KAuCl4 (C2/c)

KAuCl4 was derived from RbAuCl4 (C2/c) by replacing Rb by K.

Method
The geometry is from r2SCAN (VASP, 450 eV cutoff) under symmetry constraints. Single-point runs followed with the hybrid HSE06 (VASP). Values from PBEsol (VASP) and the machine-learned potential MACE-MPA-0 follow a separate relaxation.

Computing times, on virtual CPUs of a shared Intel Xeon server
Method | k-points | One run
r2SCAN (VASP) | 5×5×3 | not given
r2SCAN (GPAW) | 5×5×3 | 10 min on 8 CPUs
PBEsol (VASP) | 5×5×3 | not given
SCAN (VASP) | 5×5×3 | not given
SCAN+rVV10 (VASP) | 5×5×3 | not given
TPSSh (VASP) | 3×3×2 | not given
HSE06 (VASP) | 3×3×2 | not given
MACE-MPA-0 | n/a | under 1 s on 1 CPU
One run is the wall time to compute the 12-atom cell from scratch, at fixed geometry with those k-points, plus any analysis of its bands, orbitals and charges, which differs between methods.

Structure
data_KAuCl4
_symmetry_space_group_name_H-M 'C2/c'
_symmetry_Int_Tables_number 15
_cell_length_a 12.212
_cell_length_b 5.696
_cell_length_c 9.807
_cell_angle_alpha 90
_cell_angle_beta 101.62
_cell_angle_gamma 90
loop_
_atom_site_label
_atom_site_fract_x
_atom_site_fract_y
_atom_site_fract_z
Cl1 0.4411 0.2458 0.0691
Cl2 0.2362 0.0539 0.6509
K1 0 0.2391 0.25
Au1 0.25 0.25 0

Au has 4 Cl at 2.30 to 2.31 Å.

Properties
Band gap (eV): r2SCAN gives 2.14, HSE06 gives 3.15, PBEsol gives 1.94
Formation energy (eV/atom): r2SCAN gives −1.105, PBEsol gives −0.967, MACE-MPA-0 gives −1.052
Volume per atom (Å³): r2SCAN gives 27.84, PBEsol gives 27.37, MACE-MPA-0 gives 30.60
Bulk modulus (GPa): MACE-MPA-0 gives 12
Harmonic-mean hole mass (m_e): r2SCAN gives 2.40, PBEsol gives 2.30

In r2SCAN the gap is indirect; the valence edge is mainly Cl p and Au d; the conduction edge is mainly Cl p and Au d.

Experiment
A sample of this composition has been made, with a cell that fits P21/c (Jones et al., 1992).

Stability
At 0 K, MACE-MPA-0 finds no imaginary vibration in a supercell of 48 atoms.